Relaxed structures: CdSnSb2

In CdSnSb2, a fraction x of the Sn atoms was replaced by Pb. Every composition used one cell of 8 atoms with 2 of these sites, and the atoms and the lattice relaxed.

CdSnSb2 (I-42d), relaxed in LDA (VASP):
{"group": "I-42d", "cell": {"a": 6.458, "c": 12.824}, "sites": [["Cd", "4a", 0, 0, 0], ["Sb", "8d", 0.244, 0.75, 0.125], ["Sn", "4b", 0, 0, 0.5]]}

Cd2SnPbSb4 (I-4), relaxed in PBEsol (our DFT code):
{"group": "I-4", "cell": {"a": 6.545, "c": 13.077}, "sites": [["Cd", "2a", 0, 0, 0], ["Cd", "2c", 0, 0.5, 0.25], ["Pb", "2d", 0, 0.5, 0.75], ["Sb", "8g", 0.2404, 0.744, 0.1225], ["Sn", "2b", 0, 0, 0.5]]}

Cd2SnPbSb4 (I-4), relaxed in LDA (VASP):
{"group": "I-4", "cell": {"a": 6.491, "c": 12.976}, "sites": [["Cd", "2a", 0, 0, 0], ["Cd", "2c", 0, 0.5, 0.25], ["Pb", "2d", 0, 0.5, 0.75], ["Sb", "8g", 0.2384, 0.744, 0.1225], ["Sn", "2b", 0, 0, 0.5]]}

Cd2SnPbSb4 (I-4), relaxed in HSE06 (our DFT code):
{"group": "I-4", "cell": {"a": 6.599, "c": 13.111}, "sites": [["Cd", "2a", 0, 0, 0], ["Cd", "2c", 0, 0.5, 0.25], ["Pb", "2d", 0, 0.5, 0.75], ["Sb", "8g", 0.2443, 0.2548, 0.3774], ["Sn", "2b", 0, 0, 0.5]]}

CdPbSb2 (I-42d), relaxed in HSE06 (our DFT code):
{"group": "I-42d", "cell": {"a": 6.637, "c": 13.251}, "sites": [["Cd", "4a", 0, 0, 0], ["Pb", "4b", 0, 0, 0.5], ["Sb", "8d", 0.2401, 0.75, 0.125]]}
